Relaxed structures: Pd4NiCuSn2

In Pd4NiCuSn2, every Cu atom was replaced by Co, Ag or Au. Each began in the structure of Pd4NiCuSn2, and the atoms and the lattice relaxed within its symmetry.

Pd4NiCoSn2 (Pmmm), spin-polarized, relaxed in PBEsol:
{"group": "Pmmm", "cell": {"a": 3.911, "b": 3.925, "c": 7.639}, "sites": [["Co", "1d", 0.5, 0, 0.5], ["Ni", "1g", 0, 0.5, 0.5], ["Pd", "1b", 0.5, 0, 0], ["Pd", "1e", 0, 0.5, 0], ["Pd", "2t", 0.5, 0.5, 0.2683], ["Sn", "2q", 0, 0, 0.2619]]}

Pd4NiCoSn2 (Pmmm), spin-polarized, relaxed in HSE06:
{"group": "Pmmm", "cell": {"a": 3.902, "b": 3.933, "c": 7.925}, "sites": [["Co", "1g", 0, 0.5, 0.5], ["Ni", "1d", 0.5, 0, 0.5], ["Pd", "1b", 0.5, 0, 0], ["Pd", "1e", 0, 0.5, 0], ["Pd", "2t", 0.5, 0.5, 0.2633], ["Sn", "2q", 0, 0, 0.2544]]}

Pd4NiCoSn2 (Pmmm), spin-polarized, relaxed in HISS:
{"group": "Pmmm", "cell": {"a": 3.88, "b": 3.94, "c": 7.917}, "sites": [["Co", "1g", 0, 0.5, 0.5], ["Ni", "1d", 0.5, 0, 0.5], ["Pd", "1b", 0.5, 0, 0], ["Pd", "1e", 0, 0.5, 0], ["Pd", "2t", 0.5, 0.5, 0.2631], ["Sn", "2q", 0, 0, 0.2543]]}

Pd4NiAgSn2 (Pmmm), relaxed in PBEsol:
{"group": "Pmmm", "cell": {"a": 3.88, "b": 4.012, "c": 7.966}, "sites": [["Ag", "1g", 0, 0.5, 0.5], ["Ni", "1d", 0.5, 0, 0.5], ["Pd", "1b", 0.5, 0, 0], ["Pd", "1e", 0, 0.5, 0], ["Pd", "2t", 0.5, 0.5, 0.2567], ["Sn", "2q", 0, 0, 0.2468]]}

Pd4NiAgSn2 (Pmmm), relaxed in HSE06:
{"group": "Pmmm", "cell": {"a": 3.882, "b": 4.04, "c": 8.071}, "sites": [["Ag", "1g", 0, 0.5, 0.5], ["Ni", "1d", 0.5, 0, 0.5], ["Pd", "1b", 0.5, 0, 0], ["Pd", "1e", 0, 0.5, 0], ["Pd", "2t", 0.5, 0.5, 0.2563], ["Sn", "2q", 0, 0, 0.2448]]}

Pd4NiAgSn2 (Pmmm), relaxed in HISS:
{"group": "Pmmm", "cell": {"a": 3.852, "b": 4.047, "c": 8.072}, "sites": [["Ag", "1g", 0, 0.5, 0.5], ["Ni", "1d", 0.5, 0, 0.5], ["Pd", "1b", 0.5, 0, 0], ["Pd", "1e", 0, 0.5, 0], ["Pd", "2t", 0.5, 0.5, 0.2563], ["Sn", "2q", 0, 0, 0.2451]]}

Pd4NiAuSn2 (Pmmm), relaxed in PBEsol:
{"group": "Pmmm", "cell": {"a": 3.896, "b": 3.992, "c": 7.999}, "sites": [["Au", "1g", 0, 0.5, 0.5], ["Ni", "1d", 0.5, 0, 0.5], ["Pd", "1b", 0.5, 0, 0], ["Pd", "1e", 0, 0.5, 0], ["Pd", "2t", 0.5, 0.5, 0.2561], ["Sn", "2q", 0, 0, 0.2449]]}

Pd4NiAuSn2 (Pmmm), relaxed in HSE06:
{"group": "Pmmm", "cell": {"a": 3.903, "b": 4.01, "c": 8.081}, "sites": [["Au", "1g", 0, 0.5, 0.5], ["Ni", "1d", 0.5, 0, 0.5], ["Pd", "1b", 0.5, 0, 0], ["Pd", "1e", 0, 0.5, 0], ["Pd", "2t", 0.5, 0.5, 0.256], ["Sn", "2q", 0, 0, 0.244]]}

Pd4NiAuSn2 (Pmmm), relaxed in HISS:
{"group": "Pmmm", "cell": {"a": 3.882, "b": 4.009, "c": 8.061}, "sites": [["Au", "1g", 0, 0.5, 0.5], ["Ni", "1d", 0.5, 0, 0.5], ["Pd", "1b", 0.5, 0, 0], ["Pd", "1e", 0, 0.5, 0], ["Pd", "2t", 0.5, 0.5, 0.256], ["Sn", "2q", 0, 0, 0.2445]]}

Pd4NiAuSn2 (Pmmm), held on the lattice of Pd4NiCuSn2, relaxed in r2SCAN:
{"group": "Pmmm", "cell": {"a": 3.894, "b": 4.029, "c": 7.705}, "sites": [["Au", "1g", 0, 0.5, 0.5], ["Ni", "1d", 0.5, 0, 0.5], ["Pd", "1b", 0.5, 0, 0], ["Pd", "1e", 0, 0.5, 0], ["Pd", "2t", 0.5, 0.5, 0.2558], ["Sn", "2q", 0, 0, 0.2469]]}

Pd4NiAuSn2 (Pmmm), held on the lattice of Pd4NiCuSn2, relaxed in PBEsol:
{"group": "Pmmm", "cell": {"a": 3.873, "b": 3.997, "c": 7.665}, "sites": [["Au", "1g", 0, 0.5, 0.5], ["Ni", "1d", 0.5, 0, 0.5], ["Pd", "1b", 0.5, 0, 0], ["Pd", "1e", 0, 0.5, 0], ["Pd", "2t", 0.5, 0.5, 0.2555], ["Sn", "2q", 0, 0, 0.247]]}

Pd4NiAuSn2 (Pmmm), held on the lattice of Pd4NiCuSn2, relaxed in HSE06:
{"group": "Pmmm", "cell": {"a": 3.869, "b": 4.038, "c": 7.748}, "sites": [["Au", "1g", 0, 0.5, 0.5], ["Ni", "1d", 0.5, 0, 0.5], ["Pd", "1b", 0.5, 0, 0], ["Pd", "1e", 0, 0.5, 0], ["Pd", "2t", 0.5, 0.5, 0.2553], ["Sn", "2q", 0, 0, 0.2463]]}

Pd4NiAuSn2 (Pmmm), held on the lattice of Pd4NiCuSn2, relaxed in HISS:
{"group": "Pmmm", "cell": {"a": 3.851, "b": 4.038, "c": 7.727}, "sites": [["Au", "1g", 0, 0.5, 0.5], ["Ni", "1d", 0.5, 0, 0.5], ["Pd", "1b", 0.5, 0, 0], ["Pd", "1e", 0, 0.5, 0], ["Pd", "2t", 0.5, 0.5, 0.2552], ["Sn", "2q", 0, 0, 0.2467]]}
